Relaxed structures: C2H6Br2SSe

Hydrostatic pressure was applied to C2H6Br2SSe. The atoms and the lattice relaxed at each pressure.

C2H6Br2SSe (P21/c), relaxed in r2SCAN+D3(BJ):
{"group": "P2_1/c", "cell": {"a": 6.529, "b": 6.945, "c": 16.138, "beta": 100.65}, "sites": [["Br", "4e", 0.2753, 0.2022, 0.4642], ["Br", "4e", 0.3807, 0.5582, 0.6731], ["C", "4e", 0.1319, 0.0646, 0.6629], ["C", "4e", 0.1803, 0.7082, 0.4266], ["H", "4e", 0.0587, 0.6018, 0.4289], ["H", "4e", 0.1052, 0.5394, 0.1117], ["H", "4e", 0.1899, 0.6871, 0.9773], ["H", "4e", 0.1952, 0.5039, 0.2226], ["H", "4e", 0.2348, 0.1803, 0.6504], ["H", "4e", 0.3289, 0.6374, 0.4272], ["S", "4e", 0.1089, 0.6757, 0.8264], ["Se", "4e", 0.3323, 0.0758, 0.3259]]}

C2H6Br2SSe (P21/c), relaxed in rVV10:
{"group": "P2_1/c", "cell": {"a": 6.574, "b": 6.92, "c": 16.143, "beta": 101.0}, "sites": [["Br", "4e", 0.2794, 0.2057, 0.4679], ["Br", "4e", 0.3847, 0.5582, 0.6704], ["C", "4e", 0.1317, 0.0628, 0.663], ["C", "4e", 0.1796, 0.7048, 0.4278], ["H", "4e", 0.0585, 0.5971, 0.4305], ["H", "4e", 0.1015, 0.5445, 0.1123], ["H", "4e", 0.1893, 0.6882, 0.9784], ["H", "4e", 0.1961, 0.5045, 0.2236], ["H", "4e", 0.2356, 0.1772, 0.6489], ["H", "4e", 0.3289, 0.6339, 0.4291], ["S", "4e", 0.1084, 0.6792, 0.8259], ["Se", "4e", 0.3384, 0.0827, 0.3272]]}

C2H6Br2SSe (P21/c), relaxed in r2SCAN+D3(BJ)-ATM:
{"group": "P2_1/c", "cell": {"a": 6.539, "b": 6.972, "c": 16.223, "beta": 100.54}, "sites": [["Br", "4e", 0.274, 0.2019, 0.4632], ["Br", "4e", 0.3812, 0.5589, 0.6741], ["C", "4e", 0.1315, 0.0659, 0.6626], ["C", "4e", 0.1814, 0.709, 0.4262], ["H", "4e", 0.0604, 0.6027, 0.4289], ["H", "4e", 0.1054, 0.5371, 0.1114], ["H", "4e", 0.191, 0.6865, 0.9765], ["H", "4e", 0.1945, 0.5029, 0.2219], ["H", "4e", 0.234, 0.1817, 0.6505], ["H", "4e", 0.3299, 0.6388, 0.4266], ["S", "4e", 0.1093, 0.6758, 0.8265], ["Se", "4e", 0.3315, 0.075, 0.3256]]}

C2H6Br2SSe (P21/c), relaxed in HSE06+D3(BJ):
{"group": "P2_1/c", "cell": {"a": 6.482, "b": 6.894, "c": 16.067, "beta": 100.49}, "sites": [["Br", "4e", 0.2744, 0.201, 0.4635], ["Br", "4e", 0.3793, 0.5569, 0.6731], ["C", "4e", 0.1313, 0.0637, 0.6633], ["C", "4e", 0.1826, 0.7075, 0.4255], ["H", "4e", 0.0608, 0.5994, 0.4274], ["H", "4e", 0.1061, 0.5412, 0.1119], ["H", "4e", 0.1921, 0.6891, 0.9771], ["H", "4e", 0.1949, 0.5051, 0.2232], ["H", "4e", 0.2345, 0.1808, 0.6509], ["H", "4e", 0.3325, 0.6369, 0.4256], ["S", "4e", 0.1108, 0.6737, 0.8261], ["Se", "4e", 0.3333, 0.0785, 0.3262]]}

C2H6Br2SSe (P21/c), at 0.5 GPa, relaxed in r2SCAN+D3(BJ):
{"group": "P2_1/c", "cell": {"a": 6.48, "b": 6.887, "c": 15.798, "beta": 101.53}, "sites": [["Br", "4e", 0.2766, 0.2004, 0.4665], ["Br", "4e", 0.3757, 0.5609, 0.669], ["C", "4e", 0.1358, 0.0645, 0.6643], ["C", "4e", 0.1787, 0.7041, 0.4276], ["H", "4e", 0.0543, 0.5985, 0.4296], ["H", "4e", 0.1068, 0.5412, 0.1122], ["H", "4e", 0.1915, 0.6908, 0.9797], ["H", "4e", 0.2016, 0.5037, 0.2257], ["H", "4e", 0.2394, 0.1804, 0.6512], ["H", "4e", 0.3274, 0.6309, 0.4284], ["S", "4e", 0.1058, 0.6778, 0.8252], ["Se", "4e", 0.3328, 0.0744, 0.3262]]}

C2H6Br2SSe (P21/c), at 0.5 GPa, relaxed in rVV10:
{"group": "P2_1/c", "cell": {"a": 6.54, "b": 6.858, "c": 15.852, "beta": 101.74}, "sites": [["Br", "4e", 0.281, 0.2065, 0.4702], ["Br", "4e", 0.3801, 0.5576, 0.6669], ["C", "4e", 0.135, 0.0585, 0.6646], ["C", "4e", 0.1762, 0.7035, 0.4285], ["H", "4e", 0.0536, 0.595, 0.4302], ["H", "4e", 0.1021, 0.5518, 0.1137], ["H", "4e", 0.1862, 0.6894, 0.9804], ["H", "4e", 0.202, 0.5072, 0.2268], ["H", "4e", 0.2393, 0.1723, 0.6492], ["H", "4e", 0.3264, 0.6316, 0.4305], ["S", "4e", 0.1049, 0.6781, 0.8247], ["Se", "4e", 0.3389, 0.084, 0.3275]]}

C2H6Br2SSe (P21/c), at 0.5 GPa, relaxed in r2SCAN+D3(BJ)-ATM:
{"group": "P2_1/c", "cell": {"a": 6.491, "b": 6.904, "c": 15.86, "beta": 101.41}, "sites": [["Br", "4e", 0.276, 0.2, 0.4659], ["Br", "4e", 0.3767, 0.5616, 0.6698], ["C", "4e", 0.1349, 0.0658, 0.6642], ["C", "4e", 0.1796, 0.7043, 0.4275], ["H", "4e", 0.0559, 0.5986, 0.4296], ["H", "4e", 0.1064, 0.5396, 0.1122], ["H", "4e", 0.1919, 0.6906, 0.9793], ["H", "4e", 0.2004, 0.5021, 0.2253], ["H", "4e", 0.2382, 0.1817, 0.6511], ["H", "4e", 0.3283, 0.6316, 0.4283], ["S", "4e", 0.1066, 0.6784, 0.8255], ["Se", "4e", 0.3326, 0.0736, 0.326]]}

C2H6Br2SSe (P21/c), at 0.5 GPa, relaxed in HSE06+D3(BJ):
{"group": "P2_1/c", "cell": {"a": 6.441, "b": 6.832, "c": 15.726, "beta": 101.4}, "sites": [["Br", "4e", 0.276, 0.1993, 0.4661], ["Br", "4e", 0.374, 0.5587, 0.6688], ["C", "4e", 0.135, 0.0626, 0.6649], ["C", "4e", 0.1804, 0.7035, 0.4264], ["H", "4e", 0.0566, 0.5954, 0.4276], ["H", "4e", 0.1072, 0.5448, 0.113], ["H", "4e", 0.1921, 0.693, 0.9795], ["H", "4e", 0.2015, 0.505, 0.2267], ["H", "4e", 0.2386, 0.1798, 0.6515], ["H", "4e", 0.3307, 0.6311, 0.4268], ["S", "4e", 0.1074, 0.6752, 0.8249], ["Se", "4e", 0.3337, 0.0775, 0.3266]]}

C2H6Br2SSe (P21/c), at 1 GPa, relaxed in r2SCAN+D3(BJ):
{"group": "P2_1/c", "cell": {"a": 6.436, "b": 6.842, "c": 15.553, "beta": 102.05}, "sites": [["Br", "4e", 0.2755, 0.2017, 0.4677], ["Br", "4e", 0.3731, 0.5618, 0.666], ["C", "4e", 0.1386, 0.0637, 0.6657], ["C", "4e", 0.1781, 0.7034, 0.4289], ["H", "4e", 0.0526, 0.5974, 0.4307], ["H", "4e", 0.1084, 0.5442, 0.1133], ["H", "4e", 0.1914, 0.6903, 0.9817], ["H", "4e", 0.206, 0.5031, 0.2285], ["H", "4e", 0.2427, 0.1796, 0.6518], ["H", "4e", 0.328, 0.6296, 0.4303], ["S", "4e", 0.1043, 0.6786, 0.8246], ["Se", "4e", 0.3334, 0.0748, 0.3262]]}

C2H6Br2SSe (P21/c), at 1 GPa, relaxed in rVV10:
{"group": "P2_1/c", "cell": {"a": 6.497, "b": 6.812, "c": 15.662, "beta": 102.25}, "sites": [["Br", "4e", 0.2821, 0.205, 0.4718], ["Br", "4e", 0.3769, 0.5578, 0.6645], ["C", "4e", 0.1378, 0.0572, 0.6653], ["C", "4e", 0.1745, 0.7001, 0.4282], ["H", "4e", 0.0496, 0.5922, 0.4295], ["H", "4e", 0.1029, 0.5531, 0.1134], ["H", "4e", 0.1871, 0.6931, 0.9813], ["H", "4e", 0.2063, 0.5099, 0.2282], ["H", "4e", 0.2432, 0.1713, 0.65], ["H", "4e", 0.3247, 0.6262, 0.43], ["S", "4e", 0.1022, 0.6785, 0.8235], ["Se", "4e", 0.3393, 0.0839, 0.3278]]}

C2H6Br2SSe (P21/c), at 1 GPa, relaxed in r2SCAN+D3(BJ)-ATM:
{"group": "P2_1/c", "cell": {"a": 6.449, "b": 6.855, "c": 15.602, "beta": 101.98}, "sites": [["Br", "4e", 0.2754, 0.2012, 0.4674], ["Br", "4e", 0.3737, 0.562, 0.6667], ["C", "4e", 0.1377, 0.0645, 0.6655], ["C", "4e", 0.1786, 0.7034, 0.4288], ["H", "4e", 0.0534, 0.5975, 0.4307], ["H", "4e", 0.1079, 0.5433, 0.1134], ["H", "4e", 0.1917, 0.6904, 0.9814], ["H", "4e", 0.205, 0.5019, 0.2282], ["H", "4e", 0.2414, 0.1804, 0.6516], ["H", "4e", 0.3282, 0.6297, 0.4301], ["S", "4e", 0.1049, 0.679, 0.8247], ["Se", "4e", 0.3332, 0.0742, 0.3262]]}

C2H6Br2SSe (P21/c), at 1 GPa, relaxed in HSE06+D3(BJ):
{"group": "P2_1/c", "cell": {"a": 6.393, "b": 6.784, "c": 15.499, "beta": 101.86}, "sites": [["Br", "4e", 0.2757, 0.2007, 0.4676], ["Br", "4e", 0.3723, 0.5585, 0.6662], ["C", "4e", 0.1381, 0.0611, 0.666], ["C", "4e", 0.1791, 0.7029, 0.4274], ["H", "4e", 0.0535, 0.5949, 0.4285], ["H", "4e", 0.109, 0.5486, 0.1138], ["H", "4e", 0.1921, 0.6924, 0.9813], ["H", "4e", 0.2066, 0.5051, 0.2291], ["H", "4e", 0.242, 0.1784, 0.6516], ["H", "4e", 0.3303, 0.6294, 0.4282], ["S", "4e", 0.1056, 0.6752, 0.8242], ["Se", "4e", 0.3344, 0.0789, 0.3269]]}

C2H6Br2SSe (P21/c), at 1.5 GPa, relaxed in r2SCAN+D3(BJ):
{"group": "P2_1/c", "cell": {"a": 6.395, "b": 6.8, "c": 15.382, "beta": 102.42}, "sites": [["Br", "4e", 0.2754, 0.1995, 0.4687], ["Br", "4e", 0.371, 0.5642, 0.6638], ["C", "4e", 0.1406, 0.0661, 0.6669], ["C", "4e", 0.1779, 0.7, 0.4299], ["H", "4e", 0.0513, 0.5936, 0.4315], ["H", "4e", 0.1097, 0.5443, 0.1146], ["H", "4e", 0.1914, 0.6926, 0.9831], ["H", "4e", 0.2097, 0.0013, 0.731], ["H", "4e", 0.2448, 0.1821, 0.652], ["H", "4e", 0.3289, 0.6254, 0.4319], ["S", "4e", 0.1037, 0.6822, 0.824], ["Se", "4e", 0.3343, 0.0727, 0.3263]]}

C2H6Br2SSe (P21/c), at 1.5 GPa, relaxed in rVV10:
{"group": "P2_1/c", "cell": {"a": 6.459, "b": 6.772, "c": 15.515, "beta": 102.57}, "sites": [["Br", "4e", 0.2827, 0.2035, 0.4726], ["Br", "4e", 0.3745, 0.5595, 0.6625], ["C", "4e", 0.1403, 0.0575, 0.6662], ["C", "4e", 0.1733, 0.6978, 0.4286], ["H", "4e", 0.0473, 0.5896, 0.4298], ["H", "4e", 0.1042, 0.5546, 0.1142], ["H", "4e", 0.1863, 0.6944, 0.9821], ["H", "4e", 0.2105, 0.5086, 0.23], ["H", "4e", 0.2461, 0.1716, 0.6502], ["H", "4e", 0.3243, 0.6233, 0.4307], ["S", "4e", 0.1004, 0.6805, 0.8228], ["Se", "4e", 0.3396, 0.0825, 0.3277]]}

C2H6Br2SSe (P21/c), at 1.5 GPa, relaxed in r2SCAN+D3(BJ)-ATM:
{"group": "P2_1/c", "cell": {"a": 6.405, "b": 6.812, "c": 15.424, "beta": 102.34}, "sites": [["Br", "4e", 0.2753, 0.1994, 0.4685], ["Br", "4e", 0.3717, 0.5642, 0.6644], ["C", "4e", 0.1399, 0.0664, 0.6667], ["C", "4e", 0.1781, 0.7003, 0.4297], ["H", "4e", 0.0517, 0.594, 0.4314], ["H", "4e", 0.1093, 0.5437, 0.1145], ["H", "4e", 0.1914, 0.6926, 0.9828], ["H", "4e", 0.2087, 0.0015, 0.7306], ["H", "4e", 0.244, 0.1822, 0.6519], ["H", "4e", 0.3288, 0.6259, 0.4317], ["S", "4e", 0.1041, 0.6821, 0.8242], ["Se", "4e", 0.3342, 0.0725, 0.3263]]}

C2H6Br2SSe (P21/c), at 1.5 GPa, relaxed in HSE06+D3(BJ):
{"group": "P2_1/c", "cell": {"a": 6.353, "b": 6.742, "c": 15.32, "beta": 102.28}, "sites": [["Br", "4e", 0.2754, 0.1983, 0.4686], ["Br", "4e", 0.3699, 0.5609, 0.6638], ["C", "4e", 0.1401, 0.0632, 0.6672], ["C", "4e", 0.1788, 0.6994, 0.4283], ["H", "4e", 0.0522, 0.5908, 0.429], ["H", "4e", 0.1101, 0.5483, 0.1149], ["H", "4e", 0.1917, 0.6952, 0.9827], ["H", "4e", 0.2101, 0.502, 0.2314], ["H", "4e", 0.2445, 0.1805, 0.6522], ["H", "4e", 0.3311, 0.6252, 0.4296], ["S", "4e", 0.1048, 0.6786, 0.8235], ["Se", "4e", 0.3352, 0.0768, 0.327]]}
